Relaxed structures: Mg2Cu3Zn

In Mg2Cu3Zn, one Zn atom in 4 was replaced by Li, Cd or In. All runs used one cell of 24 atoms, in which the atoms and the lattice relaxed.

Mg2Cu3Zn (R-3m), relaxed in PBE (VASP):
{"group": "R-3m", "cell": {"a": 5.064, "c": 12.166}, "sites": [["Cu", "9d", 0, 0.5, 0.5], ["Mg", "6c", 0, 0, 0.376], ["Zn", "3a", 0, 0, 0]]}

Li substituting for Zn in Mg2Cu3Zn (R-3m), 1 in 4, relaxed in PBE (VASP):
{"group": "R-3m", "cell": {"a": 10.108, "c": 12.193}, "sites": [["Cu", "18g", 0, 0.2509, 0.5], ["Cu", "18h", 0.0825, 0.165, 0.1667], ["Li", "3a", 0, 0, 0], ["Mg", "6c", 0, 0, 0.3759], ["Mg", "18h", 0.0003, 0.5001, 0.6234], ["Zn", "9e", 0, 0.5, 0]]}

Cd substituting for Zn in Mg2Cu3Zn (R-3m), 1 in 4, relaxed in PBE (VASP):
{"group": "R-3m", "cell": {"a": 10.147, "c": 12.412}, "sites": [["Cd", "3a", 0, 0, 0], ["Cu", "18g", 0, 0.2497, 0.5], ["Cu", "18h", 0.0839, 0.1679, 0.1743], ["Mg", "6c", 0, 0, 0.3783], ["Mg", "18h", 0.0037, 0.5018, 0.3767], ["Zn", "9e", 0, 0.5, 0]]}

In substituting for Zn in Mg2Cu3Zn (R-3m), 1 in 4, relaxed in PBE (VASP):
{"group": "R-3m", "cell": {"a": 10.18, "c": 12.37}, "sites": [["Cu", "18g", 0, 0.2494, 0.5], ["Cu", "18h", 0.0845, 0.1689, 0.1736], ["In", "3a", 0, 0, 0], ["Mg", "6c", 0, 0, 0.378], ["Mg", "18h", 0.0061, 0.503, 0.3763], ["Zn", "9e", 0, 0.5, 0]]}
